Relaxed structures: ZrAg5

In ZrAg5, every Zr atom was replaced by Ti, Nb or Hf. Each began in the structure of ZrAg5, and the atoms and the lattice relaxed within its symmetry.

ZrAg5 (P4/mmm), relaxed in PBEsol (GPAW):
{"group": "P4/mmm", "cell": {"a": 2.933, "c": 12.122}, "sites": [["Ag", "1d", 0.5, 0.5, 0.5], ["Ag", "2g", 0, 0, 0.3399], ["Ag", "2h", 0.5, 0.5, 0.178], ["Zr", "1a", 0, 0, 0]]}

ZrAg5 (P4/mmm), relaxed in LDA (VASP):
{"group": "P4/mmm", "cell": {"a": 2.9, "c": 11.987}, "sites": [["Ag", "1d", 0.5, 0.5, 0.5], ["Ag", "2g", 0, 0, 0.3404], ["Ag", "2h", 0.5, 0.5, 0.1792], ["Zr", "1a", 0, 0, 0]]}

ZrAg5 (P4/mmm), relaxed in TPSS (VASP):
{"group": "P4/mmm", "cell": {"a": 2.958, "c": 12.239}, "sites": [["Ag", "1d", 0.5, 0.5, 0.5], ["Ag", "2g", 0, 0, 0.3399], ["Ag", "2h", 0.5, 0.5, 0.1783], ["Zr", "1a", 0, 0, 0]]}

TiAg5 (P4/mmm), spin-polarized, relaxed in r2SCAN (VASP):
{"group": "P4/mmm", "cell": {"a": 2.916, "c": 12.208}, "sites": [["Ag", "1d", 0.5, 0.5, 0.5], ["Ag", "2g", 0, 0, 0.3341], ["Ag", "2h", 0.5, 0.5, 0.166], ["Ti", "1a", 0, 0, 0]]}

TiAg5 (P4/mmm), spin-polarized, relaxed in PBEsol (GPAW):
{"group": "P4/mmm", "cell": {"a": 2.869, "c": 12.097}, "sites": [["Ag", "1d", 0.5, 0.5, 0.5], ["Ag", "2g", 0, 0, 0.3337], ["Ag", "2h", 0.5, 0.5, 0.1654], ["Ti", "1a", 0, 0, 0]]}

NbAg5 (P4/mmm), relaxed in r2SCAN (VASP):
{"group": "P4/mmm", "cell": {"a": 2.837, "c": 12.883}, "sites": [["Ag", "1d", 0.5, 0.5, 0.5], ["Ag", "2g", 0, 0, 0.336], ["Ag", "2h", 0.5, 0.5, 0.1706], ["Nb", "1a", 0, 0, 0]]}

NbAg5 (P4/mmm), relaxed in PBEsol (GPAW):
{"group": "P4/mmm", "cell": {"a": 2.817, "c": 12.612}, "sites": [["Ag", "1d", 0.5, 0.5, 0.5], ["Ag", "2g", 0, 0, 0.3361], ["Ag", "2h", 0.5, 0.5, 0.1705], ["Nb", "1a", 0, 0, 0]]}

HfAg5 (P4/mmm), relaxed in PBEsol (GPAW):
{"group": "P4/mmm", "cell": {"a": 2.937, "c": 12.04}, "sites": [["Ag", "1d", 0.5, 0.5, 0.5], ["Ag", "2g", 0, 0, 0.339], ["Ag", "2h", 0.5, 0.5, 0.1756], ["Hf", "1a", 0, 0, 0]]}

HfAg5 (P4/mmm), relaxed in LDA (VASP):
{"group": "P4/mmm", "cell": {"a": 2.891, "c": 11.953}, "sites": [["Ag", "1d", 0.5, 0.5, 0.5], ["Ag", "2g", 0, 0, 0.339], ["Ag", "2h", 0.5, 0.5, 0.1759], ["Hf", "1a", 0, 0, 0]]}

HfAg5 (P4/mmm), relaxed in TPSS (VASP):
{"group": "P4/mmm", "cell": {"a": 2.954, "c": 12.173}, "sites": [["Ag", "1d", 0.5, 0.5, 0.5], ["Ag", "2g", 0, 0, 0.3386], ["Ag", "2h", 0.5, 0.5, 0.175], ["Hf", "1a", 0, 0, 0]]}

NbAg5 (P4/mmm), held on the lattice of ZrAg5, relaxed in r2SCAN (VASP):
{"group": "P4/mmm", "cell": {"a": 2.972, "c": 12.287}, "sites": [["Ag", "1d", 0.5, 0.5, 0.5], ["Ag", "2g", 0, 0, 0.3355], ["Ag", "2h", 0.5, 0.5, 0.17], ["Nb", "1a", 0, 0, 0]]}

NbAg5 (P4/mmm), held on the lattice of ZrAg5, relaxed in PBEsol (GPAW):
{"group": "P4/mmm", "cell": {"a": 2.933, "c": 12.122}, "sites": [["Ag", "1d", 0.5, 0.5, 0.5], ["Ag", "2g", 0, 0, 0.3356], ["Ag", "2h", 0.5, 0.5, 0.1699], ["Nb", "1a", 0, 0, 0]]}
